Computed properties of Fe2PtNi9 (Cmmm)

Fe2PtNi9 was built from Mn2PtNi9 (Cmmm; itself made from MnNi3 by substitution) by replacing Mn by Fe.

Structure relaxed by PBEsol in the program VASP. Also run on that structure: SCAN (VASP). Relaxed separately: the machine-learned potential SevenNet-0.

Computing times, on virtual CPUs of a shared server
Method | k-points | One run
PBEsol (VASP) | 7×7×9 | 3.4 min on 12 CPUs
SCAN (VASP) | 7×7×9 | 14 min on 16 CPUs
SevenNet-0 | n/a | under 1 s on 1 CPU
One run is the wall time to compute the 12-atom cell from scratch, at fixed geometry with those k-points, plus any analysis of its bands, orbitals and charges, which differs between methods.

The density of states is a broadened average over interpolated bands, and can be 20% or more from the value at the Fermi level itself. The spins were started parallel, and another order may lie lower.

Formation energy (eV/atom): PBEsol gives −0.064, SevenNet-0 gives −0.023
Spin moment per atom (μB): PBEsol gives 0.94, SCAN gives 1.08
Volume per atom (Å³): PBEsol gives 10.98, SevenNet-0 gives 11.34
Bulk modulus (GPa): SevenNet-0 gives 215
Density of states within 0.4 eV of E_F (states/eV per atom): PBEsol gives 1.08, SCAN gives 0.81

It has no band gap in PBEsol, and the states at the Fermi level are mainly Ni d.

At 0 K, SevenNet-0 finds no imaginary vibration in a supercell of 24 atoms.

The crystal is orthorhombic (Cmmm). Its primitive cell in JSON:
{"lattice_angstrom": [[2.5025, -7.5034, 0.0], [2.5025, 7.5034, 0.0], [0.0, 0.0, 3.5074]], "species": ["Fe", "Fe", "Ni", "Ni", "Ni", "Ni", "Ni", "Ni", "Ni", "Ni", "Ni", "Pt"], "fractional": [[0.3327, 0.6673, 0.0], [0.6673, 0.3327, 0.0], [0.8296, 0.1704, 0.0], [0.6562, 0.8312, 0.5], [0.1688, 0.3438, 0.5], [0.1704, 0.8296, 0.0], [0.0, 0.5, 0.5], [0.5, 0.0, 0.5], [0.5, 0.5, 0.0], [0.3438, 0.1688, 0.5], [0.8312, 0.6562, 0.5], [0.0, 0.0, 0.0]]}